MoZrTe4 (P-6m2)

This crystal was modelled from MoReS4 (P-6m2; itself made from MoS2 by substitution) by replacing S by Te, then replacing Re by Ta, then replacing Ta by Zr.

rev-vdW-DF2: plane-wave DFT (VASP), gave the structure

Computing times, on virtual CPUs of a shared server
Method | k-points | One run
rev-vdW-DF2 (VASP) | 11×11×3 | 2.6 min on 1 CPU
One run is the wall time to compute the 6-atom cell from scratch, at fixed geometry with those k-points, plus any analysis of its bands, orbitals and charges, which differs between methods.

The density of states is a broadened average over interpolated bands, and can be 20% or more from the value at the Fermi level itself.

The crystal is hexagonal (P-6m2). Its primitive cell in POSCAR format:
MoZrTe4
1.0
3.6988 0 0
-1.8494 3.2033 0
0 0 13.9422
Te Mo Zr
4 1 1
Direct
0.6667 0.3333 0.3741
0.3333 0.6667 0.1389
0.6667 0.3333 0.6259
0.3333 0.6667 0.8611
0.3333 0.6667 0.5
0.6667 0.3333 0

Property | rev-vdW-DF2
Formation energy (eV/atom) | −0.472
Volume per atom (Å³) | 27.53
Density of states at E_F (states/eV per atom) | 0.35

It has no band gap in rev-vdW-DF2, and the states at the Fermi level are mainly Zr d and Te p. Local-orbital optB88-vdW in the program CP2K disagrees on the volume per atom, giving 29.68 Å³.